Relaxed structures: MgZr3Ni8

One point defect at a time was put into MgZr3Ni8: Mg-on-Ni antisite (site 4 of 4); Zr vacancy (next to 3 Mg, 12 Ni and 1 Zr). The perfect cell has 36 atoms. Its lattice was held, and the atoms relaxed.

A neutral Mg-on-Ni antisite (site 4 of 4) in MgZr3Ni8 (Cm), 36-atom cell, relaxed in r2SCAN:
36
Lattice="7.2694 4.197 0 -7.2694 4.197 0 2.4231 1.399 7.9419" pbc="T T T"
Mg -2.365 4.229 0.041
Ni -4.838 5.593 0.404
Ni -0.027 5.619 0.371
Ni 4.837 5.594 0.399
Zr -0.016 2.698 0.761
Zr 4.807 2.827 0.787
Zr 2.492 7.06 0.754
Ni 2.449 2.743 2.444
Ni -2.416 2.786 2.417
Ni -6.045 4.894 2.414
Ni -3.644 4.872 2.413
Ni -1.233 4.897 2.417
Mg 1.223 4.892 2.382
Ni 3.693 4.898 2.445
Ni 6.077 4.915 2.398
Ni -0.013 7.017 2.412
Zr -2.375 6.96 3.786
Zr -0.08 2.727 3.863
Zr 2.437 7.113 3.861
Ni -2.421 4.193 4.384
Ni 2.425 4.194 4.418
Ni 7.26 4.203 4.382
Zr 2.434 1.471 5.035
Zr 4.785 5.552 4.996
Zr -0.002 5.595 5.107
Ni 1.218 7.705 6.34
Ni -1.211 3.485 6.357
Ni 1.187 3.491 6.369
Ni 3.649 3.486 6.383
Ni 6.04 3.498 6.362
Ni -2.423 5.615 6.358
Ni 2.415 5.614 6.373
Ni 7.257 5.613 6.355
Ni 3.619 7.69 6.356
Mg 4.843 5.602 7.863
Mg 2.422 9.729 7.938

A neutral Mg-on-Ni antisite (site 4 of 4) in MgZr3Ni8 (Cm), 36-atom cell, relaxed in PBEsol (doubtful: it relaxed to a cell whose proportions differ from the given one's by over 8%):
36
Lattice="7.2329 4.1759 0 -7.2329 4.1759 0 2.411 1.392 7.9014" pbc="T T T"
Mg -2.357 4.206 0.029
Ni -4.815 5.567 0.405
Ni -0.03 5.593 0.371
Ni 4.811 5.566 0.4
Zr -0.018 2.686 0.768
Zr 4.785 2.812 0.793
Zr 2.476 7.025 0.759
Ni 2.442 2.729 2.437
Ni -2.403 2.772 2.407
Ni -3.626 4.843 2.402
Ni -6.014 4.869 2.404
Ni -1.229 4.875 2.404
Mg 1.218 4.867 2.37
Ni 3.678 4.868 2.437
Ni 6.049 4.893 2.386
Ni -0.016 6.982 2.399
Zr -2.362 6.926 3.776
Zr 2.424 7.074 3.85
Zr -0.079 2.715 3.853
Ni -2.407 4.173 4.361
Ni 2.417 4.171 4.395
Ni 7.224 4.18 4.357
Zr 2.423 1.461 4.995
Zr 4.763 5.525 4.961
Zr -0.003 5.568 5.07
Ni -1.205 3.47 6.325
Ni 1.183 3.476 6.336
Ni 6.011 3.481 6.328
Ni -2.411 5.585 6.325
Ni 2.402 5.584 6.338
Ni 7.222 5.584 6.321
Ni 1.211 7.666 6.305
Ni 3.602 7.652 6.323
Ni 3.627 3.47 6.351
Mg 4.82 5.573 7.815
Mg 2.408 9.684 7.886

A neutral Zr vacancy (next to 3 Mg, 12 Ni and 1 Zr) in MgZr3Ni8 (Cm), 36-atom cell, relaxed in r2SCAN:
35
Lattice="7.2694 4.197 0 -7.2694 4.197 0 2.4231 1.399 7.9419" pbc="T T T"
Mg -2.873 3.937 0.163
Mg 2.426 4.777 0.186
Mg 0.504 8.106 0.186
Ni 2.425 1.535 0.401
Ni -0.109 5.533 0.413
Ni 4.965 5.53 0.401
Zr 0.014 2.797 0.702
Zr 4.852 2.81 0.702
Ni -2.345 2.746 2.439
Ni 2.419 2.834 2.411
Ni -1.243 4.878 2.402
Ni 6.087 4.875 2.411
Ni -3.64 4.99 2.439
Ni 1.212 0.794 2.462
Ni 3.717 4.85 2.462
Ni 1.132 4.857 2.465
Ni -0.074 6.946 2.465
Zr 2.442 7.006 3.392
Zr -0.026 2.813 3.82
Zr -2.423 6.965 3.82
Ni -2.444 4.185 4.359
Ni 2.424 4.205 4.382
Ni 0.008 8.39 4.382
Zr -4.886 5.548 5.082
Zr 0.093 5.65 5.079
Zr 4.784 5.586 5.082
Ni -1.193 3.494 6.28
Ni 1.188 3.494 6.346
Ni 3.631 3.461 6.348
Ni -2.417 5.614 6.28
Ni 7.236 5.611 6.348
Ni -1.226 7.676 6.346
Ni 3.597 7.673 6.279
Ni 2.436 5.612 6.366
Ni 1.232 7.698 6.366

A neutral Zr vacancy (next to 3 Mg, 12 Ni and 1 Zr) in MgZr3Ni8 (Cm), 36-atom cell, relaxed in PBEsol (doubtful: it relaxed to a cell whose proportions differ from the given one's by over 8%):
35
Lattice="7.2329 4.1759 0 -7.2329 4.1759 0 2.411 1.392 7.9014" pbc="T T T"
Mg -2.855 3.92 0.154
Mg 2.413 4.738 0.173
Mg 0.488 8.072 0.173
Ni 2.412 1.533 0.402
Ni -0.112 5.503 0.411
Ni 4.945 5.499 0.402
Zr 0.011 2.784 0.709
Zr 4.828 2.793 0.709
Ni -2.336 2.735 2.429
Ni 2.407 2.819 2.405
Ni -1.235 4.855 2.393
Ni 6.056 4.851 2.405
Ni -3.622 4.961 2.429
Ni 1.206 0.786 2.451
Ni 1.13 4.834 2.454
Ni 3.695 4.828 2.451
Ni -0.071 6.913 2.454
Zr 2.428 6.97 3.402
Zr -0.023 2.797 3.803
Zr -2.411 6.933 3.803
Ni -2.429 4.166 4.336
Ni 2.412 4.186 4.361
Ni 0.009 8.347 4.361
Zr -4.858 5.524 5.043
Zr 0.084 5.617 5.041
Zr 4.766 5.559 5.043
Ni -1.185 3.475 6.246
Ni -2.405 5.588 6.246
Ni 3.578 7.634 6.24
Ni 1.187 3.475 6.313
Ni 3.614 3.45 6.315
Ni 2.42 5.581 6.33
Ni 7.206 5.58 6.315
Ni -1.219 7.642 6.313
Ni 1.222 7.657 6.33
